Relaxed structures: AgGa6Sn

In AgGa6Sn, one Ag atom in 4 was replaced by Mg, Cu or Au. All runs used one cell of 32 atoms, in which the atoms and the lattice relaxed.

AgGa6Sn (P4/mmm), relaxed in r2SCAN:
{"group": "P4/mmm", "cell": {"a": 4.278, "c": 8.33}, "sites": [["Ag", "1a", 0, 0, 0], ["Ga", "1c", 0.5, 0.5, 0], ["Ga", "1d", 0.5, 0.5, 0.5], ["Ga", "4i", 0, 0.5, 0.2326], ["Sn", "1b", 0, 0, 0.5]]}

AgGa6Sn (P4/mmm), relaxed in PBEsol:
{"group": "P4/mmm", "cell": {"a": 4.252, "c": 8.284}, "sites": [["Ag", "1a", 0, 0, 0], ["Ga", "1c", 0.5, 0.5, 0], ["Ga", "1d", 0.5, 0.5, 0.5], ["Ga", "4i", 0, 0.5, 0.2321], ["Sn", "1b", 0, 0, 0.5]]}

AgGa6Sn (P4/mmm), relaxed in r2SCAN+SOC:
{"group": "P4/mmm", "cell": {"a": 4.277, "c": 8.33}, "sites": [["Ag", "1a", 0, 0, 0], ["Ga", "1c", 0.5, 0.5, 0], ["Ga", "1d", 0.5, 0.5, 0.5], ["Ga", "4i", 0, 0.5, 0.2325], ["Sn", "1b", 0, 0, 0.5]]}

Mg substituting for Ag in AgGa6Sn (P4/mmm), 1 in 4, relaxed in r2SCAN:
{"group": "I4/mmm", "cell": {"a": 8.625, "c": 16.46}, "sites": [["Ag", "2b", 0, 0, 0.5], ["Ag", "4c", 0, 0.5, 0], ["Ga", "8f", 0.25, 0.25, 0.25], ["Ga", "8h", 0.2478, 0.2478, 0], ["Ga", "16n", 0, 0.2478, 0.3852], ["Ga", "16n", 0, 0.256, 0.1191], ["Mg", "2a", 0, 0, 0], ["Sn", "4d", 0, 0.5, 0.25], ["Sn", "4e", 0, 0, 0.2505]]}

Mg substituting for Ag in AgGa6Sn (P4/mmm), 1 in 4, relaxed in PBEsol:
{"group": "I4/mmm", "cell": {"a": 8.597, "c": 16.294}, "sites": [["Ag", "2b", 0, 0, 0.5], ["Ag", "4c", 0, 0.5, 0], ["Ga", "8f", 0.25, 0.25, 0.25], ["Ga", "8h", 0.2481, 0.2481, 0], ["Ga", "16n", 0, 0.2475, 0.3853], ["Ga", "16n", 0, 0.2566, 0.1187], ["Mg", "2a", 0, 0, 0], ["Sn", "4d", 0, 0.5, 0.25], ["Sn", "4e", 0, 0, 0.2492]]}

Mg substituting for Ag in AgGa6Sn (P4/mmm), 1 in 4, relaxed in r2SCAN+SOC:
{"group": "I4/mmm", "cell": {"a": 8.625, "c": 16.449}, "sites": [["Ag", "2b", 0, 0, 0.5], ["Ag", "4c", 0, 0.5, 0], ["Ga", "8f", 0.25, 0.25, 0.25], ["Ga", "8h", 0.2478, 0.2478, 0], ["Ga", "16n", 0, 0.248, 0.3853], ["Ga", "16n", 0, 0.2557, 0.1191], ["Mg", "2a", 0, 0, 0], ["Sn", "4d", 0, 0.5, 0.25], ["Sn", "4e", 0, 0, 0.2506]]}

Cu substituting for Ag in AgGa6Sn (P4/mmm), 1 in 4, relaxed in r2SCAN:
{"group": "I4/mmm", "cell": {"a": 8.531, "c": 16.551}, "sites": [["Ag", "2b", 0, 0, 0.5], ["Ag", "4c", 0, 0.5, 0], ["Cu", "2a", 0, 0, 0], ["Ga", "8f", 0.25, 0.25, 0.25], ["Ga", "8h", 0.247, 0.247, 0.5], ["Ga", "16n", 0, 0.2398, 0.1106], ["Ga", "16n", 0, 0.2526, 0.382], ["Sn", "4d", 0, 0.5, 0.25], ["Sn", "4e", 0, 0, 0.2497]]}

Cu substituting for Ag in AgGa6Sn (P4/mmm), 1 in 4, relaxed in PBEsol:
{"group": "I4/mmm", "cell": {"a": 8.489, "c": 16.424}, "sites": [["Ag", "2b", 0, 0, 0.5], ["Ag", "4c", 0, 0.5, 0], ["Cu", "2a", 0, 0, 0], ["Ga", "8f", 0.25, 0.25, 0.25], ["Ga", "8h", 0.2478, 0.2478, 0.5], ["Ga", "16n", 0, 0.2411, 0.1113], ["Ga", "16n", 0, 0.252, 0.3829], ["Sn", "4d", 0, 0.5, 0.25], ["Sn", "4e", 0, 0, 0.2501]]}

Cu substituting for Ag in AgGa6Sn (P4/mmm), 1 in 4, relaxed in r2SCAN+SOC:
{"group": "I4/mmm", "cell": {"a": 8.524, "c": 16.572}, "sites": [["Ag", "2b", 0, 0, 0.5], ["Ag", "4c", 0, 0.5, 0], ["Cu", "2a", 0, 0, 0], ["Ga", "8f", 0.25, 0.25, 0.25], ["Ga", "8h", 0.2467, 0.2467, 0.5], ["Ga", "16n", 0, 0.2399, 0.1106], ["Ga", "16n", 0, 0.2527, 0.3819], ["Sn", "4d", 0, 0.5, 0.25], ["Sn", "4e", 0, 0, 0.2496]]}

Au substituting for Ag in AgGa6Sn (P4/mmm), 1 in 4, relaxed in r2SCAN:
{"group": "I4/mmm", "cell": {"a": 8.554, "c": 16.674}, "sites": [["Ag", "2b", 0, 0, 0.5], ["Ag", "4c", 0, 0.5, 0], ["Au", "2a", 0, 0, 0], ["Ga", "8f", 0.25, 0.25, 0.25], ["Ga", "8h", 0.2447, 0.2447, 0.5], ["Ga", "16n", 0, 0.248, 0.1133], ["Ga", "16n", 0, 0.2509, 0.3815], ["Sn", "4d", 0, 0.5, 0.25], ["Sn", "4e", 0, 0, 0.2474]]}

Au substituting for Ag in AgGa6Sn (P4/mmm), 1 in 4, relaxed in PBEsol:
{"group": "I4/mmm", "cell": {"a": 8.502, "c": 16.58}, "sites": [["Ag", "2b", 0, 0, 0.5], ["Ag", "4c", 0, 0.5, 0], ["Au", "2a", 0, 0, 0], ["Ga", "8f", 0.25, 0.25, 0.25], ["Ga", "8h", 0.246, 0.246, 0.5], ["Ga", "16n", 0, 0.2488, 0.1139], ["Ga", "16n", 0, 0.2506, 0.3824], ["Sn", "4d", 0, 0.5, 0.25], ["Sn", "4e", 0, 0, 0.248]]}

Au substituting for Ag in AgGa6Sn (P4/mmm), 1 in 4, relaxed in r2SCAN+SOC:
{"group": "I4/mmm", "cell": {"a": 8.557, "c": 16.654}, "sites": [["Ag", "2b", 0, 0, 0.5], ["Ag", "4c", 0, 0.5, 0], ["Au", "2a", 0, 0, 0], ["Ga", "8f", 0.25, 0.25, 0.25], ["Ga", "8h", 0.244, 0.244, 0.5], ["Ga", "16n", 0, 0.2473, 0.1127], ["Ga", "16n", 0, 0.2513, 0.3814], ["Sn", "4d", 0, 0.5, 0.25], ["Sn", "4e", 0, 0, 0.2474]]}
